Orthorhombic ScCN2F from first principles

This crystal was derived from LaCN2F (Cmcm) by replacing La by Sc.

Method
Structure relaxed by PBEsol in the program VASP. Also run on that structure: the hybrid HSE06 (VASP) and r2SCAN+SOC (VASP). Relaxed separately: the machine-learned potential SevenNet-0.

Computing times, on virtual CPUs of a shared Intel Xeon server
Method | k-points | One run
PBEsol (VASP) | 7×7×3 | 2.1 min on 1 CPU
MS1 (VASP) | 7×7×3 | 7.1 min on 1 CPU
r2SCAN+SOC (VASP) | 7×7×3 | 5.8 min on 8 CPUs
M05-2X (VASP) | 4×4×2 | 3.9 min on 16 CPUs
HSE06 (VASP) | 4×4×2 | 3 min on 16 CPUs
SevenNet-0 | n/a | under 1 s on 1 CPU
One run is the wall time to compute the 10-atom cell from scratch, at fixed geometry with those k-points, plus any analysis of its bands, orbitals and charges, which differs between methods.

The cell's proportions changed by 28% as it relaxed. The formation energy's elemental references include diamond-cubic C.

Structure
The crystal is orthorhombic (Cmcm). Its primitive cell in POSCAR format:
ScCN2F
1.0
1.5669 -4.5374 0
1.5669 4.5374 0
0 0 7.2779
C N F Sc
2 4 2 2
Direct
0 0 0
0 0 0.5
0.8746 0.1254 0.5636
0.1254 0.8746 0.4364
0.1254 0.8746 0.0636
0.8746 0.1254 0.9364
0.3729 0.6271 0.25
0.6271 0.3729 0.75
0.7253 0.2747 0.25
0.2747 0.7253 0.75

Sc has 2 F at 2.06 and 4 N at 2.26 Å.

Stability
At 0 K, SevenNet-0 finds it unstable against strain.

Properties
Property | Method and value
Band gap (eV) | PBEsol gives 1.81, HSE06 gives 3.14, r2SCAN+SOC gives 2.26
Formation energy (eV/atom) | PBEsol gives −1.567, SevenNet-0 gives −1.560
Volume per atom (Å³) | PBEsol gives 10.35, SevenNet-0 gives 10.90
Bulk modulus (GPa) | PBEsol gives 75
Harmonic-mean electron mass (m_e) | r2SCAN+SOC gives 0.564
Harmonic-mean hole mass (m_e) | r2SCAN+SOC gives 0.78
Shear modulus (GPa) | PBEsol gives 45
Debye temperature from elasticity (K) | PBEsol gives 556

In PBEsol the gap is direct; the valence edge is mainly N p; the conduction edge is mainly Sc d. M05-2X typically makes a semiconductor's gap 2.1 eV too wide. The hybrid M05-2X in the program VASP disagrees on the band gap, giving 6.05 eV.